Relaxed structures: Pd2Ge

In Pd2Ge, a fraction x of the Pd atoms was replaced by Ni. Every composition used one cell of 9 atoms with 6 of these sites, and the atoms and the lattice relaxed.

Pd2Ge (P-62m), relaxed in r2SCAN (VASP):
{"group": "P-62m", "cell": {"a": 6.677, "c": 3.514}, "sites": [["Ge", "1a", 0, 0, 0], ["Ge", "2d", "1/3", "2/3", 0.5], ["Pd", "3f", 0, 0.6071, 0], ["Pd", "3g", 0, 0.2673, 0.5]]}

Pd2Ge (P-62m), relaxed in SOGGA (VASP):
{"group": "P-62m", "cell": {"a": 6.726, "c": 3.335}, "sites": [["Ge", "1a", 0, 0, 0], ["Ge", "2d", "1/3", "2/3", 0.5], ["Pd", "3f", 0, 0.6117, 0], ["Pd", "3g", 0, 0.2729, 0.5]]}

Ni2Pd4Ge3 (Amm2), relaxed in r2SCAN (VASP):
{"group": "Amm2", "cell": {"a": 3.21, "b": 11.786, "c": 6.716}, "sites": [["Ge", "2a", 0, 0, 0.0003], ["Ge", "4e", 0.5, 0.1682, 0.4972], ["Ni", "4d", 0, 0.1899, 0.1955], ["Pd", "2a", 0, 0, 0.6155], ["Pd", "2b", 0.5, 0, 0.2729], ["Pd", "4e", 0.5, 0.1435, 0.8629]]}

Ni2Pd4Ge3 (Amm2), relaxed in SOGGA (VASP):
{"group": "Amm2", "cell": {"a": 3.013, "b": 11.927, "c": 6.805}, "sites": [["Ge", "2a", 0, 0, 0.9992], ["Ge", "4e", 0.5, 0.1679, 0.498], ["Ni", "4d", 0, 0.1874, 0.191], ["Pd", "2a", 0, 0, 0.6229], ["Pd", "2b", 0.5, 0, 0.2805], ["Pd", "4e", 0.5, 0.1477, 0.8596]]}

NiPdGe (P-62m), relaxed in r2SCAN (VASP):
{"group": "P-62m", "cell": {"a": 6.796, "c": 3.043}, "sites": [["Ge", "1a", 0, 0, 0], ["Ge", "2d", "1/3", "2/3", 0.5], ["Ni", "3f", 0, 0.6226, 0], ["Pd", "3g", 0, 0.2881, 0.5]]}

NiPdGe (P-62m), relaxed in SOGGA (VASP):
{"group": "P-62m", "cell": {"a": 6.839, "c": 2.905}, "sites": [["Ge", "1a", 0, 0, 0], ["Ge", "2d", "1/3", "2/3", 0.5], ["Ni", "3f", 0, 0.6267, 0], ["Pd", "3g", 0, 0.2932, 0.5]]}

Ni5PdGe3 (Amm2), relaxed in PBEsol (Quantum ESPRESSO):
{"group": "Amm2", "cell": {"a": 2.872, "b": 11.437, "c": 6.644}, "sites": [["Ge", "2a", 0, 0, 0.9854], ["Ge", "4e", 0.5, 0.1706, 0.5072], ["Ni", "2a", 0, 0, 0.6323], ["Ni", "4d", 0, 0.1916, 0.183], ["Ni", "4e", 0.5, 0.146, 0.8562], ["Pd", "2b", 0.5, 0, 0.2894]]}

Ni5PdGe3 (Amm2), relaxed in SOGGA (VASP):
{"group": "Amm2", "cell": {"a": 2.839, "b": 11.457, "c": 6.644}, "sites": [["Ge", "2a", 0, 0, 0.0144], ["Ge", "4e", 0.5, 0.1704, 0.4932], ["Ni", "2a", 0, 0, 0.3673], ["Ni", "4d", 0, 0.1907, 0.8167], ["Ni", "4e", 0.5, 0.1466, 0.1443], ["Pd", "2b", 0.5, 0, 0.7098]]}

Ni2Ge (P-62m), relaxed in SOGGA (VASP):
{"group": "P-62m", "cell": {"a": 6.524, "c": 2.791}, "sites": [["Ge", "1a", 0, 0, 0], ["Ge", "2d", "1/3", "2/3", 0.5], ["Ni", "3f", 0, 0.6274, 0], ["Ni", "3g", 0, 0.2916, 0.5]]}
